Relaxed structures: WMoTe4

In WMoTe4, every W atom was replaced by Ti, Ta or Re. Each began in the structure of WMoTe4, and the atoms and the lattice relaxed within its symmetry.

TiMoTe4 (P-6m2), held on the lattice of WMoTe4, relaxed in rev-vdW-DF2 (VASP):
{"group": "P-6m2", "cell": {"a": 3.536, "c": 14.081}, "sites": [["Mo", "1b", 0, 0, 0.5], ["Te", "2g", 0, 0, 0.1316], ["Te", "2h", "1/3", "2/3", 0.3711], ["Ti", "1c", "1/3", "2/3", 0]]}
